WNiRh (Amm2)

This crystal was derived from WRh2 (Cmcm) by making a 1 + 1 superlattice of Rh and Ni (001) planes ({0001} on the underlying hexagonal axes).

Method
r2SCAN: meta-GGA DFT (VASP), gave the structure
PBEsol: plane-wave DFT (VASP), relaxed for itself
SevenNet-0: machine-learned potential, relaxed for itself

Computing times, on virtual CPUs of a shared Intel Xeon server
Method | k-points | One run
r2SCAN (VASP) | 14×9×14 | not given
r2SCAN (GPAW) | 14×9×14 | 16 min on 8 CPUs
PBEsol (VASP) | 14×9×14 | not given
MS-PBEl (VASP) | 14×9×14 | not given
SevenNet-0 | n/a | under 1 s on 1 CPU
PBEsol+DMFT (w2dynamics) | 14×8×14 | not given
One run is the wall time to compute the 6-atom cell from scratch, at fixed geometry with those k-points, plus any analysis of its bands, orbitals and charges, which differs between methods. DMFT's k-points and times are for primitive cells, which can have fewer atoms, and one run covers its bands and all the iterations of its loop.

The properties listed below are for a state with no moment on Ni. The density of states is a broadened average over interpolated bands, and can be 20% or more from the value at the Fermi level itself. The k-mesh alone can make changes of about 3% in the density of states, so its trend here is hardly resolved.

Structure
The crystal is orthorhombic (Amm2). Its primitive cell in extended XYZ format, in Å:
6
Lattice="-0.5153 2.6594 0 0 0 4.2615 7.0781 -0.0081 0" pbc="T T T"
Ni 6.02 1.166 3.196
Ni 3.565 2.07 3.196
Rh 0.43 1.463 1.065
Rh 3.081 0.597 1.065
W 1.556 0.301 3.196
W 5.038 2.356 1.065

Properties
Property | r2SCAN | PBEsol | SevenNet-0
Formation energy (eV/atom) | −0.115 | −0.164 | −0.192
Volume per atom (Å³) | 13.37 | 13.18 | 13.78
Density of states within 0.4 eV of E_F (states/eV per atom) | 0.66 | 0.69 | n/a

It has no band gap in r2SCAN, and the states at the Fermi level are mainly Ni d, Rh d and W d. Dynamical mean-field theory (PBEsol+DMFT in w2dynamics; U = 8.5 eV and J = 0.93 eV on Ni d; U = 4.5 eV and J = 0.67 eV on Rh d) describes the paramagnet at 600 K. Such results depend on U and J. The paramagnet is a Fermi liquid. It has a mass enhancement of 1.2 and no large unscreened d moment.

Stability
At 0 K, SevenNet-0 finds almost no stiffness against one strain.